Relaxed structures: Ga3AlN3P

Biaxial strain was applied to Ga3AlN3P in the (0001) plane. Positive strain is tensile. Indices refer to the conventional cell of the ordered crystal (R3m). On the cubic axes of the simpler crystal in which Al and Ga aren't told apart, (0001) is of the type {111}. The atoms and the rest of the lattice relaxed, so that the only stress is the imposed one.

Ga3AlN3P (R3m), -0.5% biaxial strain in the (0001) plane, relaxed in HSE06 (VASP):
{"group": "R3m", "cell": {"a": 6.624, "c": 8.242}, "sites": [["Al", "3a", 0, 0, 0.9759], ["Ga", "9b", 0.1791, 0.3581, 0.3412], ["N", "9b", 0.1705, 0.3409, 0.5849], ["P", "3a", 0, 0, 0.246]]}

Ga3AlN3P (R3m), -0.5% biaxial strain in the (0001) plane, relaxed in PBEsol (VASP):
{"group": "R3m", "cell": {"a": 6.624, "c": 8.235}, "sites": [["Al", "3a", 0, 0, 0.0248], ["Ga", "9b", 0.0252, 0.5126, 0.9922], ["N", "9b", 0.0073, 0.5036, 0.7483], ["P", "3a", 0, 0, 0.7536]]}

Ga3AlN3P (R3m), -0.5% biaxial strain in the (0001) plane, relaxed in r2SCAN (VASP):
{"group": "R3m", "cell": {"a": 6.636, "c": 8.246}, "sites": [["Al", "3a", 0, 0, 0.9759], ["Ga", "9b", 0.1791, 0.3582, 0.3408], ["N", "9b", 0.1709, 0.3419, 0.5851], ["P", "3a", 0, 0, 0.2466]]}

Ga3AlN3P (R3m), -1% biaxial strain in the (0001) plane, relaxed in HSE06 (VASP):
{"group": "R3m", "cell": {"a": 6.59, "c": 8.262}, "sites": [["Al", "3a", 0, 0, 0.0243], ["Ga", "9b", 0.0246, 0.5123, 0.9916], ["N", "9b", 0.0073, 0.5037, 0.7486], ["P", "3a", 0, 0, 0.755]]}

Ga3AlN3P (R3m), -1% biaxial strain in the (0001) plane, relaxed in PBEsol (VASP):
{"group": "R3m", "cell": {"a": 6.591, "c": 8.256}, "sites": [["Al", "3a", 0, 0, 0.0249], ["Ga", "9b", 0.025, 0.5125, 0.9916], ["N", "9b", 0.007, 0.5035, 0.7485], ["P", "3a", 0, 0, 0.7546]]}

Ga3AlN3P (R3m), -1.5% biaxial strain in the (0001) plane, relaxed in HSE06 (VASP):
{"group": "R3m", "cell": {"a": 6.557, "c": 8.282}, "sites": [["Al", "3a", 0, 0, 0.9755], ["Ga", "9b", 0.1789, 0.3577, 0.3423], ["N", "9b", 0.1702, 0.3404, 0.5845], ["P", "3a", 0, 0, 0.244]]}

Ga3AlN3P (R3m), -1.5% biaxial strain in the (0001) plane, relaxed in PBEsol (VASP):
{"group": "R3m", "cell": {"a": 6.558, "c": 8.277}, "sites": [["Al", "3a", 0, 0, 0.0251], ["Ga", "9b", 0.0247, 0.5123, 0.991], ["N", "9b", 0.0067, 0.5034, 0.7487], ["P", "3a", 0, 0, 0.7557]]}

Ga3AlN3P (R3m), -1.5% biaxial strain in the (0001) plane, relaxed in r2SCAN (VASP):
{"group": "R3m", "cell": {"a": 6.57, "c": 8.286}, "sites": [["Al", "3a", 0, 0, 0.0245], ["Ga", "9b", 0.0244, 0.5122, 0.9914], ["N", "9b", 0.008, 0.504, 0.7487], ["P", "3a", 0, 0, 0.7554]]}

Ga3AlN3P (R3m), -1.5% biaxial strain in the (0001) plane, other dimensions held, relaxed in HSE06 (VASP):
{"group": "R3m", "cell": {"a": 6.557, "c": 8.225}, "sites": [["Al", "3a", 0, 0, 0.9755], ["Ga", "9b", 0.179, 0.3581, 0.3419], ["N", "9b", 0.1703, 0.3406, 0.5847], ["P", "3a", 0, 0, 0.2448]]}

Ga3AlN3P (R3m), -1.5% biaxial strain in the (0001) plane, other dimensions held, relaxed in PBEsol (VASP):
{"group": "R3m", "cell": {"a": 6.558, "c": 8.214}, "sites": [["Al", "3a", 0, 0, 0.0251], ["Ga", "9b", 0.0251, 0.5126, 0.9915], ["N", "9b", 0.0069, 0.5034, 0.7485], ["P", "3a", 0, 0, 0.7548]]}

Ga3AlN3P (R3m), -1.5% biaxial strain in the (0001) plane, other dimensions held, relaxed in r2SCAN (VASP):
{"group": "R3m", "cell": {"a": 6.57, "c": 8.223}, "sites": [["Al", "3a", 0, 0, 0.0245], ["Ga", "9b", 0.0247, 0.5124, 0.9917], ["N", "9b", 0.0081, 0.5041, 0.7485], ["P", "3a", 0, 0, 0.7547]]}
